Crystal record: KMn4F13 (I-4)

The starting structure is that of KSb4F13 (I-4), with Sb replaced by Mn.

Method
VASP relaxed the atoms and the lattice in PBE+U, with PBE PAW potentials (F, K_sv, Mn_pv), a 520 eV cutoff, Gaussian smearing of 0.05 eV, U = 3.9 eV on Mn d and 5×5×5 k-points along the computed cell's own vectors. r2SCAN was run once at that geometry, with no U, from the same starting spins. The spins are collinear and spin–orbit coupling is left out, so no moment has an orbital part. An atom's moment is the part within a sphere round it, so the atoms' moments needn't add up to the cell's. In a test, such moments on V to Ni lay typically 0.2 to 0.4 μB from measured ordered moments. In a test, a search of spin orders like the one below ended with antiparallel spins for three in four known antiferromagnets, and with parallel ones for seven in eight ferromagnets.

Computing times, on virtual CPUs of a shared server
Method | k-points | Work | Runs | Total CPU time
PBE+U (VASP) | 5×5×5 | 1 cell of 18 atoms, relaxed | 11 | 8.3 h
r2SCAN (VASP) | 5×5×5 | 1 cell of 18 atoms, fixed geometry | 1 | 91 min
A total includes any relaxation, mostly from another method's geometry, and further runs for band edges, spin states, other properties or references, whose cells and meshes can differ.

A machine-learned potential finds that the relaxed structure, once disturbed, distorts and gains about 44 meV per atom or more. The atoms moved far, or the cell changed much in shape, as it relaxed. So its bonds may not be those of the starting structure. The PBE+U formation energy is against the pure elements, each relaxed by the same method but with no U on Mn. It includes the fitted corrections of Wang et al. (2021) that the Materials Project uses: −0.462 eV for each F and −1.668 eV for each Mn. In a test on known compounds, such values lay typically 0.05 eV per atom from measured enthalpies, and over 0.18 in one case of ten. It doesn't show whether the crystal is stable against other compounds.

Results
Property | Method and value
Net spin moment of the 18-atom cell | PBE+U gives 16.00 μB, r2SCAN gives 15.99 μB
Formation energy | PBE+U gives −2.705 eV/atom
Volume | PBE+U gives 12.96 Å³ per atom

In PBE+U the state given has parallel spins, and a gap at the computed k-points. Its spins started with sizes of 5 μB on Mn. The crystal was first relaxed from a start with parallel spins, and two other patterns of signs were then tried at that geometry. The first state is the one given. The nearest other had antiparallel spins that don't cancel, with a net moment of 8.00 μB for this cell, and lay 4 meV per atom of Mn above it. So small a difference leaves the true order open. The relaxation kept the symmetry of the atoms and their starting spins. Any distortions of under 0.02 Å were then averaged out.

Structure
The crystal is tetragonal, I-4 (No. 82), with a = 9.799 Å, c = 4.857 Å. These and the sites are of the conventional cell, and the computed one has 18 atoms.

Element | Site | Position | Spin moment in PBE+U (μB) | Spin moment in r2SCAN (μB)
F | 8g | 0.2306, 0.3940, 0.1827 | −0.01 | 0.02
F | 8g | 0.1057, 0.1525, 0.1020 | 0.00 | 0.03
F | 2c | 0, 1/2, 1/4 | 0.07 | 0.10
F | 8g | 0.4012, 0.1557, 0.1851 | 0.00 | 0.02
K | 2b | 0, 0, 1/2 | 0.00 | 0.00
Mn | 8g | 0.0055, 0.6999, 0.0097 | 3.87 | 3.78